Crystal record: TlGaBi2 (P4/mmm)

This crystal was derived from TlInBi2 (P-4m2; itself made from InBi by substitution) by replacing In by Ga.

PBE: plane-wave DFT (Quantum ESPRESSO), gave the structure
PET-OMAD-S: machine-learned potential, relaxed for itself

Computing times, on virtual CPUs of a shared server
Method | k-points | One run
PBE (Quantum ESPRESSO) | 8×8×8 | 1.8 min on 4 CPUs
rSCAN (GPAW) | 8×8×8 | not given
PET-OMAD-S | n/a | under 1 s on 1 CPU
One run is the wall time to compute the 4-atom cell from scratch, at fixed geometry with those k-points, plus any analysis of its bands, orbitals and charges, which differs between methods.

The density of states is a broadened average over interpolated bands, and can be 20% or more from the value at the Fermi level itself. In a related crystal, the mean Fermi velocity still moved on a denser k-mesh. The Fermi velocity is from interpolated bands, which at times puts it 10 to 20% too low. A review of the runs doubts the density of states and mean Fermi velocity, as the k-mesh, or the interpolation on it, may be too coarse.

Property | PBE | PET-OMAD-S
Formation energy (eV/atom) | 0.066 | 0.049
Volume per atom (Å³) | 29.56 | 27.64
Bulk modulus (GPa) | n/a | 45
Density of states at E_F (states/eV per atom) | 0.48 | n/a
Mean Fermi velocity (10⁵ m/s) | 7.0 | n/a

It has no band gap in PBE, and the states at the Fermi level are mainly Bi p.

At 0 K, PET-OMAD-S finds a vibration that is very soft or unstable. In PBE it is unstable against its elements.

The crystal is tetragonal (P4/mmm). Its primitive cell in extended XYZ format, in Å:
4
Lattice="4.8303 0 0 0 4.8303 0 0 0 5.0679" pbc="T T T"
Ga 0 0 0
Tl 2.415 2.415 0
Bi 2.415 0 2.534
Bi 0 2.415 2.534